Relaxed structures: HgF2

In HgF2, every Hg atom was replaced by Sr or Cd. Each began in the structure of HgF2, and the atoms and the lattice relaxed within its symmetry.

HgF2 (Fm-3m), relaxed in PBEsol (VASP):
{"group": "Fm-3m", "cell": {"a": 5.548}, "sites": [["F", "8c", 0.25, 0.25, 0.25], ["Hg", "4a", 0, 0, 0]]}

HgF2 (Fm-3m), relaxed in PBEsol+D3(BJ) (GPAW):
{"group": "Fm-3m", "cell": {"a": 5.519}, "sites": [["F", "8c", 0.25, 0.25, 0.25], ["Hg", "4a", 0, 0, 0]]}

HgF2 (Fm-3m), relaxed in optB88-vdW (CP2K):
{"group": "Fm-3m", "cell": {"a": 5.629}, "sites": [["F", "8c", 0.25, 0.25, 0.25], ["Hg", "4a", 0, 0, 0]]}

SrF2 (Fm-3m), relaxed in PBEsol (VASP):
{"group": "Fm-3m", "cell": {"a": 5.768}, "sites": [["F", "8c", 0.25, 0.25, 0.25], ["Sr", "4a", 0, 0, 0]]}

SrF2 (Fm-3m), relaxed in PBEsol+D3(BJ) (GPAW):
{"group": "Fm-3m", "cell": {"a": 5.725}, "sites": [["F", "8c", 0.25, 0.25, 0.25], ["Sr", "4a", 0, 0, 0]]}

SrF2 (Fm-3m), relaxed in optB88-vdW (CP2K):
{"group": "Fm-3m", "cell": {"a": 5.825}, "sites": [["F", "8c", 0.25, 0.25, 0.25], ["Sr", "4a", 0, 0, 0]]}

CdF2 (Fm-3m), relaxed in PBEsol (VASP):
{"group": "Fm-3m", "cell": {"a": 5.396}, "sites": [["Cd", "4a", 0, 0, 0], ["F", "8c", 0.25, 0.25, 0.25]]}

CdF2 (Fm-3m), relaxed in PBEsol+D3(BJ) (GPAW):
{"group": "Fm-3m", "cell": {"a": 5.348}, "sites": [["Cd", "4a", 0, 0, 0], ["F", "8c", 0.25, 0.25, 0.25]]}

CdF2 (Fm-3m), relaxed in optB88-vdW (CP2K):
{"group": "Fm-3m", "cell": {"a": 5.459}, "sites": [["Cd", "4a", 0, 0, 0], ["F", "8c", 0.25, 0.25, 0.25]]}

SrF2 (Fm-3m), held on the lattice of HgF2, relaxed in PBEsol (VASP):
{"group": "Fm-3m", "cell": {"a": 5.548}, "sites": [["F", "8c", 0.25, 0.25, 0.25], ["Sr", "4a", 0, 0, 0]]}

SrF2 (Fm-3m), held on the lattice of HgF2, relaxed in PBEsol+D3(BJ) (GPAW):
{"group": "Fm-3m", "cell": {"a": 5.519}, "sites": [["F", "8c", 0.25, 0.25, 0.25], ["Sr", "4a", 0, 0, 0]]}

SrF2 (Fm-3m), held on the lattice of HgF2, relaxed in optB88-vdW (CP2K):
{"group": "Fm-3m", "cell": {"a": 5.629}, "sites": [["F", "8c", 0.25, 0.25, 0.25], ["Sr", "4a", 0, 0, 0]]}
